Relaxed structures: W3MoGeSi7

One point defect at a time was put into W3MoGeSi7: Si vacancy (site 2 of 7); Si vacancy (site 6 of 7). The perfect cell has 24 atoms. Its lattice was held, and the atoms relaxed.

W3MoGeSi7 (Pm), relaxed in PBEsol (VASP):
{"group": "Pm", "cell": {"a": 4.541, "b": 4.548, "c": 7.875, "beta": 90.07}, "sites": [["Ge", "1a", 0.9999, 0, 0.3341], ["Mo", "1b", 0.2499, 0.5, 0.7499], ["Si", "1a", 0.0016, 0, 0.6712], ["Si", "1a", 0.4976, 0, 0.8314], ["Si", "1a", 0.5031, 0, 0.1631], ["Si", "1b", 0.2462, 0.5, 0.0816], ["Si", "1b", 0.2564, 0.5, 0.4197], ["Si", "1b", 0.7484, 0.5, 0.5834], ["Si", "1b", 0.7515, 0.5, 0.9165], ["W", "1a", 0.5012, 0, 0.5034], ["W", "1a", 0.9997, 0, 0.9974], ["W", "1b", 0.7446, 0.5, 0.2484]]}

A neutral Si vacancy (site 2 of 7) in W3MoGeSi7 (Pm), 24-atom cell, relaxed in r2SCAN (VASP):
23
Lattice="-4.5405 4.5632 -0.0062 -4.5405 -4.5632 -0.0062 4.4882 0 7.8986" pbc="T T T"
W -9.069 0 0
Si -3.436 -2.246 0.698
Si -3.436 2.246 0.698
Si -6.717 0 1.378
Si -2.355 0 1.408
Mo -1.164 -2.239 1.955
Mo -1.164 2.239 1.955
Si 0.007 0 2.576
Si -3.441 -2.2 3.274
Si -3.441 2.2 3.274
W -2.244 0 3.967
W 2.182 0 3.966
Si -1.183 -2.324 4.537
Si -1.183 2.324 4.537
Ge -4.546 0 5.1
Ge -0.045 0 5.252
W -3.42 -2.287 5.939
W -3.42 2.287 5.939
Si -2.338 0 6.633
Si 2.242 0 6.616
Si -1.165 -2.289 7.241
Si -1.165 2.289 7.241
W -0.045 0 7.861

A neutral Si vacancy (site 2 of 7) in W3MoGeSi7 (Pm), 24-atom cell, relaxed in PBEsol (VASP):
23
Lattice="-4.5408 4.5482 -0.0154 -4.5408 -4.5482 -0.0154 4.5045 0 7.8899" pbc="T T T"
W -9.07 0 -0.019
Si -3.43 -2.247 0.688
Si -3.43 2.247 0.688
Si -6.708 0 1.365
Si -2.361 0 1.406
Mo -1.159 -2.232 1.949
Mo -1.159 2.232 1.949
Si 0.015 0 2.571
Si -3.442 -2.182 3.254
Si -3.442 2.182 3.254
W -2.234 0 3.954
W 2.192 0 3.96
Si -1.175 -2.313 4.529
Si -1.175 2.313 4.529
Ge -4.538 0 5.066
Ge -0.033 0 5.242
W -3.41 -2.279 5.918
W -3.41 2.279 5.918
Si -2.324 0 6.614
Si 2.259 0 6.606
Si -1.152 -2.281 7.223
Si -1.152 2.281 7.223
W -0.028 0 7.847

A neutral Si vacancy (site 6 of 7) in W3MoGeSi7 (Pm), 24-atom cell, relaxed in r2SCAN (VASP):
23
Lattice="-4.5405 4.5632 -0.0062 -4.5405 -4.5632 -0.0062 4.4882 0 7.8986" pbc="T T T"
W -4.519 0.048 0.027
W -4.519 4.515 0.027
Si -3.509 -2.282 0.584
Si -3.353 2.282 0.597
Si -6.787 -0.036 1.278
Si -2.247 0.036 1.284
Mo -1.157 -2.282 1.972
Mo -1.152 2.282 2.03
Si -4.56 0.003 2.595
Si -0.019 -0.003 2.601
Si -3.416 -2.282 3.261
Si -3.439 2.282 3.282
W -6.844 -0.005 3.902
W -2.304 0.005 3.908
Si -1.171 2.282 4.597
Si -1.23 -2.282 4.672
Ge -0.05 -0.055 5.301
Ge -4.591 0.055 5.295
W -3.365 2.282 5.889
W 1.057 2.282 5.89
Si -2.303 -0.095 6.617
Si 2.237 0.095 6.623
Si -1.196 2.282 7.256

A neutral Si vacancy (site 6 of 7) in W3MoGeSi7 (Pm), 24-atom cell, relaxed in PBEsol (VASP):
23
Lattice="-4.5408 4.5482 -0.0154 -4.5408 -4.5482 -0.0154 4.5045 0 7.8899" pbc="T T T"
W -4.521 0.046 0.018
W -4.521 4.502 0.018
Si -3.514 -2.274 0.575
Si -3.334 2.274 0.578
Si -6.79 -0.028 1.265
Si -2.249 0.028 1.28
Mo -1.153 -2.274 1.966
Mo -1.149 2.274 2.02
Si -4.555 0.002 2.582
Si -0.014 -0.002 2.597
Si -3.41 -2.274 3.241
Si -3.437 2.274 3.262
W -6.837 -0.004 3.88
W -2.296 0.004 3.896
Si -1.164 2.274 4.583
Si -1.216 -2.274 4.674
Ge -4.578 0.05 5.27
Ge -0.037 -0.05 5.285
W -3.357 2.274 5.87
W 1.067 2.274 5.877
Si -2.283 -0.106 6.599
Si 2.258 0.106 6.615
Si -1.187 2.274 7.24
